Crystal record: BaPtZn2Ge (I4mm)

The starting structure is a calculated one from the Open Quantum Materials Database.

Method
We optimised the atoms and lattice with plane-wave r2SCAN in our DFT code, keeping the symmetry. For comparison we relaxed it with the hybrid HSE06 (our DFT code).

Computing times, on virtual CPUs of a shared AMD EPYC server
Method | k-points | One run
r2SCAN (our DFT code) | 9×9×9 | 79 s on 1 CPU
MS0 (VASP) | 9×9×9 | not given
r2SCAN+SOC (our DFT code) | 9×9×9 | 2.7 min on 1 CPU
HSE06 (our DFT code) | 7×7×7 | 2.3 min on 4 CPUs
HSEsol (our DFT code) | 7×7×7 | 94 s on 4 CPUs
One run is the wall time to compute the 5-atom cell from scratch, at fixed geometry with those k-points, plus any analysis of its bands, orbitals and charges, which differs between methods.

The plasma energy is the unscreened one, from the bands' slopes on the Fermi surface, which was sampled on a fine grid of its own, and not on the k-mesh. It is not the plasmon's energy, which is shifted by transitions between bands. Among metals that have been measured, Drude fits to optical data mostly come within 10% of such values for simple and noble metals. They are up to about 40% lower for transition metals and their compounds, and lower still for strongly correlated ones. The mean over directions is a root mean square. Spin-orbit coupling can matter with Pt: in tests on metals with 5d elements, it lowered the plasma energy by 5% typically and 17% at most. The resistivity is only the part that phonons cause in a perfect, ordered crystal, by the Boltzmann equation with harmonic phonons and no thermal expansion. In tests, half of 74 compounds measured 1.1 to 2 times r2SCAN's value, or 1.2 to 2.1 times PBEsol's, in part from their defects. A quarter measured more, carbides often several times as much, and a few about a third less than was computed. Spin-orbit coupling is left out, and can matter with Pt: in tests with Ta, W, Re, Ir and Pt, leaving it out put the resistivity 4 to 36% low. The mean over directions is the inverse of the mean conductivity, and is near a polycrystal's value. HSE06 tends to make a metal's bands too wide and its moments too large, so a GGA is often nearer to measurement.

Structure
The crystal is tetragonal (I4mm). Its primitive cell in POSCAR format:
BaPtZn2Ge
1.0
-4.4733 0 0
0 4.4733 0
2.2367 -2.2367 -5.2855
Zn Ge Ba Pt
2 1 1 1
Direct
0.7497 0.2497 0.4995
0.2497 0.7497 0.4995
0.3803 0.3803 0.7607
0.9998 0.9998 0.9996
0.6212 0.6212 0.2424

Properties
Formation energy (eV/atom): r2SCAN gives −0.585, HSE06 gives −0.579
Volume per atom (Å³): r2SCAN gives 21.15, HSE06 gives 21.47
Resistivity from phonons at 300 K (mean over directions), in μΩ cm: r2SCAN gives 25.0
Drude plasma energy (mean over directions), in eV: r2SCAN gives 4.37

It has no band gap in r2SCAN. It has none in HSE06 or HSEsol either. BLYP in the program VASP disagrees on the volume per atom, giving 23.53 Å³.

Stability
At 0 K, r2SCAN finds no imaginary vibration in a supercell of 135 atoms.